Computed properties of ScZrTaO6 (P42nm)

The starting structure is a calculated one from the Alexandria database (agm005102032).

How was it computed?
Our DFT code relaxed the cell in HSE06, with our DFT code's soft PAW datasets, plane waves to 420 eV, Gaussian smearing of 0.02 eV. That geometry also served for the hybrid HISS+SOC (our DFT code). A copy was also relaxed with r2SCAN (our DFT code).

Computing times, on virtual CPUs of a shared AMD EPYC server
Method | k-points | One run
HSE06 (our DFT code) | 5×5×3 | 96 s on 2 CPUs
HSE06 (VASP) | 3×3×2 | not given
r2SCAN (our DFT code) | 5×5×3 | 49 s on 1 CPU
r2SCAN+D3(BJ) (our DFT code) | 5×5×3 | 32 s on 1 CPU
TM (VASP) | 5×5×3 | not given
HISS+SOC (our DFT code) | 3×3×2 | 3.3 min on 4 CPUs
One run is the wall time to compute the 18-atom cell from scratch, at fixed geometry with those k-points, plus any analysis of its bands, orbitals and charges, which differs between methods. Semilocal runs correct the energies, forces and stresses of HSE06 (VASP) and HISS+SOC (our DFT code) for a coarse k-mesh, and a single run's time leaves them out.

HISS is a doubly range-separated hybrid on PBE, with exact exchange only at middle range.

Where are the atoms?
data_ScZrTaO6
_symmetry_space_group_name_H-M 'P42nm'
_symmetry_Int_Tables_number 102
_cell_length_a 4.792
_cell_length_b 4.792
_cell_length_c 9.501
_cell_angle_alpha 90
_cell_angle_beta 90
_cell_angle_gamma 90
loop_
_atom_site_label
_atom_site_fract_x
_atom_site_fract_y
_atom_site_fract_z
O1 0.1899 0.1899 0.5088
O2 0.1917 0.1917 0.8252
O3 0.2047 0.2047 0.1692
Sc1 0 0 0.0002
Zr1 0 0 0.3331
Ta1 0 0 0.6673

Zr has 6 O at 2.09 to 2.11 Å; Sc has 6 O at 2.10 to 2.12 Å; Ta has 6 O at 1.98 to 2.00 Å.

What does the calculation predict?
Property | HSE06 | r2SCAN | HISS+SOC
Band gap (eV) | 4.96 | 3.83 | 5.76
Formation energy (eV/atom) | −3.402 | −3.537 | n/a
Volume per atom (Å³) | 12.12 | 12.18 | n/a
Harmonic-mean electron mass (m_e) | n/a | 1.485 | 1.570
Harmonic-mean hole mass (m_e) | n/a | 2.03 | 1.80

In HSE06 the gap is indirect; the valence edge is mainly O p.

What is known of its stability?
At 0 K, PBEsol in our DFT code finds no imaginary vibration at the zone centre.